Relaxed structures: MgSe2

In MgSe2, every Se atom was replaced by S or Te. Each began in the structure of MgSe2, and the atoms and the lattice relaxed within its symmetry.

MgS2 (Pnnm), held on the lattice of MgSe2, relaxed in r2SCAN (VASP):
{"group": "Pnnm", "cell": {"a": 5.245, "b": 6.48, "c": 4.083}, "sites": [["Mg", "2a", 0, 0, 0], ["S", "4g", 0.1642, 0.4035, 0]]}

MgS2 (Pnnm), held on the lattice of MgSe2, relaxed in PBEsol (Quantum ESPRESSO):
{"group": "Pnnm", "cell": {"a": 5.206, "b": 6.442, "c": 4.078}, "sites": [["Mg", "2a", 0, 0, 0], ["S", "4g", 0.1664, 0.4035, 0]]}

MgS2 (Pnnm), held on the lattice of MgSe2, relaxed in LDA (VASP):
{"group": "Pnnm", "cell": {"a": 5.164, "b": 6.384, "c": 4.028}, "sites": [["Mg", "2a", 0, 0, 0], ["S", "4g", 0.167, 0.4028, 0]]}
